Crystal record: In3Sn2GeSb3 (R3)

In3Sn2GeSb3 was derived from InSnSb (P3m1) by replacing 33.3% of the Sn by Ge in an ordered pattern.

Structure relaxed by r2SCAN in our DFT code. Relaxed separately: the hybrid HSE06 (our DFT code), PBEsol (our DFT code) and the machine-learned potential SevenNet-l3i5.

Computing times, on virtual CPUs of a shared AMD EPYC server
Method | k-points | One run
r2SCAN (our DFT code) | 5×5×5 | 78 s on 1 CPU
PBEsol (our DFT code) | 5×5×5 | 47 s on 1 CPU
revTPSS (VASP) | 5×5×5 | not given
HSE06 (our DFT code) | 5×5×5 | 74 s on 6 CPUs
SevenNet-l3i5 | n/a | under 1 s on 1 CPU
One run is the wall time to compute the 9-atom cell from scratch, at fixed geometry with those k-points, plus any analysis of its bands, orbitals and charges, which differs between methods.

HSE06 tends to make a metal's bands too wide and its moments too large, so a GGA is often nearer to measurement. The density of states is a broadened average over interpolated bands, and can be 20% or more from the value at the Fermi level itself. The k-mesh alone can make changes of about 3% in the density of states, so its trend here is hardly resolved.

Property | r2SCAN | HSE06 | PBEsol | SevenNet-l3i5
Formation energy (eV/atom) | 0.020 | 0.040 | 0.008 | 0.025
Volume per atom (Å³) | 28.21 | 28.30 | 27.21 | 29.68
Bulk modulus (GPa) | n/a | 36 | 44 | 30
Density of states within 0.4 eV of E_F (states/eV per atom) | 0.36 | 0.32 | 0.39 | n/a
Shear modulus (GPa) | n/a | n/a | 19 | 11
Debye temperature from elasticity (K) | n/a | n/a | 182 | 142

It has no band gap in r2SCAN. It has none in HSE06 either.

At 0 K, r2SCAN finds no imaginary vibration at the zone centre. Its r2SCAN energy of mixing from InSnSb and InGeSb in the P3m1 structure is +8 meV/atom.

The crystal is trigonal (R3). Its primitive cell in extended XYZ format, in Å:
9
Lattice="2.1156 -3.6644 -5.4591 -4.2313 0 -5.4591 2.1156 3.6644 -5.4591" pbc="T T T"
In 2.092 -3.542 -5.401
In 0.118 -0.041 -5.401
In -0.095 -0.082 -10.86
Ge -2.116 -1.221 -8.857
Sn 2.116 -1.221 -8.954
Sn 0 2.443 -8.988
Sb -0.084 -2.411 -7.357
Sb -2.101 1.133 -7.357
Sb 2.185 1.279 -7.357